LuCu4In (F-43m)

This crystal was derived from GdCu4In (F-43m) by replacing Gd by Lu.

How was it computed?
We optimised the atoms and lattice with plane-wave PBEsol in our DFT code, keeping the symmetry. For comparison we relaxed it with the machine-learned potential PET-OMat-S and r2SCAN (VASP).

Computing times, on virtual CPUs of a shared AMD EPYC server
Method | k-points | One run
PBEsol (our DFT code) | 9×9×9 | 42 s on 1 CPU
r2SCAN (VASP) | 9×9×9 | not given
HSE06 (our DFT code) | 9×9×9 | 3.8 min on 8 CPUs
HISS (our DFT code) | 5×5×5 | 1.7 min on 2 CPUs
PET-OMat-S | n/a | under 1 s on 1 CPU
One run is the wall time to compute the 6-atom cell from scratch, at fixed geometry with those k-points, plus any analysis of its bands, orbitals and charges, which differs between methods.

The density of states is a broadened average over interpolated bands, and can be 20% or more from the value at the Fermi level itself.

Where are the atoms?
The crystal is cubic (F-43m). Its primitive cell in fractional coordinates:
a, b, c = 4.995, 4.995, 4.995 Å; α, β, γ = 60°, 60°, 60°
Cu 0.3751 0.8746 0.3751
Cu 0.3751 0.3751 0.8746
Cu 0.3751 0.3751 0.3751
Cu 0.8746 0.3751 0.3751
In 0.75 0.75 0.75
Lu 0 0 0

What is known of its stability?
At 0 K, PBEsol finds no imaginary vibration at the zone centre.

What does the calculation predict?
Formation energy (eV/atom): PBEsol gives −0.301, PET-OMat-S gives −0.287, r2SCAN gives −0.311
Volume per atom (Å³): PBEsol gives 14.69, PET-OMat-S gives 15.35, r2SCAN gives 15.00
Bulk modulus (GPa): PET-OMat-S gives 99, r2SCAN gives 121
Density of states at E_F (states/eV per atom): PBEsol gives 0.11, r2SCAN gives 0.10
Shear modulus (GPa): PET-OMat-S gives 54, r2SCAN gives 62
Debye temperature from elasticity (K): PET-OMat-S gives 313, r2SCAN gives 335

It has no band gap in PBEsol. It has none in HSE06 either.

What has been measured?
The measured lattice constant a is 7.148 Å at 295 K (Sarrao et al., 1999; one of 2 reports), while PBEsol gives 7.064 Å. The measured volume per atom is 15.22 Å³ (Sarrao et al., 1999; one of 2 reports), while PBEsol gives 14.69 Å³.